Relaxed structures: TiAl3

Biaxial strain was applied to TiAl3 in the (001) plane. Positive strain is tensile. The atoms and the rest of the lattice relaxed, so that the only stress is the imposed one.

TiAl3 (I4/mmm), -0.75% biaxial strain in the (001) plane, relaxed in PBEsol (our DFT code):
{"group": "I4/mmm", "cell": {"a": 3.786, "c": 8.581}, "sites": [["Al", "2b", 0, 0, 0.5], ["Al", "4d", 0, 0.5, 0.25], ["Ti", "2a", 0, 0, 0]]}

TiAl3 (I4/mmm), -0.75% biaxial strain in the (001) plane, relaxed in LDA (VASP):
{"group": "I4/mmm", "cell": {"a": 3.756, "c": 8.526}, "sites": [["Al", "2b", 0, 0, 0.5], ["Al", "4d", 0, 0.5, 0.25], ["Ti", "2a", 0, 0, 0]]}

TiAl3 (I4/mmm), -0.75% biaxial strain in the (001) plane, relaxed in PBE (CP2K):
{"group": "I4/mmm", "cell": {"a": 3.814, "c": 8.651}, "sites": [["Al", "2b", 0, 0, 0.5], ["Al", "4d", 0, 0.5, 0.25], ["Ti", "2a", 0, 0, 0]]}

TiAl3 (I4/mmm), +0.75% biaxial strain in the (001) plane, relaxed in PBEsol (our DFT code):
{"group": "I4/mmm", "cell": {"a": 3.844, "c": 8.53}, "sites": [["Al", "2b", 0, 0, 0.5], ["Al", "4d", 0, 0.5, 0.25], ["Ti", "2a", 0, 0, 0]]}

TiAl3 (I4/mmm), +0.75% biaxial strain in the (001) plane, relaxed in LDA (VASP):
{"group": "I4/mmm", "cell": {"a": 3.812, "c": 8.475}, "sites": [["Al", "2b", 0, 0, 0.5], ["Al", "4d", 0, 0.5, 0.25], ["Ti", "2a", 0, 0, 0]]}

TiAl3 (I4/mmm), +0.75% biaxial strain in the (001) plane, relaxed in PBE (CP2K):
{"group": "I4/mmm", "cell": {"a": 3.872, "c": 8.599}, "sites": [["Al", "2b", 0, 0, 0.5], ["Al", "4d", 0, 0.5, 0.25], ["Ti", "2a", 0, 0, 0]]}

TiAl3 (I4/mmm), +1.5% biaxial strain in the (001) plane, relaxed in PBEsol (our DFT code):
{"group": "I4/mmm", "cell": {"a": 3.872, "c": 8.503}, "sites": [["Al", "2b", 0, 0, 0.5], ["Al", "4d", 0, 0.5, 0.25], ["Ti", "2a", 0, 0, 0]]}

TiAl3 (I4/mmm), +1.5% biaxial strain in the (001) plane, relaxed in LDA (VASP):
{"group": "I4/mmm", "cell": {"a": 3.841, "c": 8.448}, "sites": [["Al", "2b", 0, 0, 0.5], ["Al", "4d", 0, 0.5, 0.25], ["Ti", "2a", 0, 0, 0]]}

TiAl3 (I4/mmm), +1.5% biaxial strain in the (001) plane, relaxed in r2SCAN (our DFT code):
{"group": "I4/mmm", "cell": {"a": 3.88, "c": 8.514}, "sites": [["Al", "2b", 0, 0, 0.5], ["Al", "4d", 0, 0.5, 0.25], ["Ti", "2a", 0, 0, 0]]}

TiAl3 (I4/mmm), +1.5% biaxial strain in the (001) plane, relaxed in PBE (CP2K):
{"group": "I4/mmm", "cell": {"a": 3.901, "c": 8.572}, "sites": [["Al", "2b", 0, 0, 0.5], ["Al", "4d", 0, 0.5, 0.25], ["Ti", "2a", 0, 0, 0]]}

TiAl3 (I4/mmm), +1.5% biaxial strain in the (001) plane, other dimensions held, relaxed in PBEsol (our DFT code):
{"group": "I4/mmm", "cell": {"a": 3.872, "c": 8.556}, "sites": [["Al", "2b", 0, 0, 0.5], ["Al", "4d", 0, 0.5, 0.25], ["Ti", "2a", 0, 0, 0]]}

TiAl3 (I4/mmm), +1.5% biaxial strain in the (001) plane, other dimensions held, relaxed in LDA (VASP):
{"group": "I4/mmm", "cell": {"a": 3.841, "c": 8.501}, "sites": [["Al", "2b", 0, 0, 0.5], ["Al", "4d", 0, 0.5, 0.25], ["Ti", "2a", 0, 0, 0]]}

TiAl3 (I4/mmm), +1.5% biaxial strain in the (001) plane, other dimensions held, relaxed in PBE (CP2K):
{"group": "I4/mmm", "cell": {"a": 3.901, "c": 8.626}, "sites": [["Al", "2b", 0, 0, 0.5], ["Al", "4d", 0, 0.5, 0.25], ["Ti", "2a", 0, 0, 0]]}
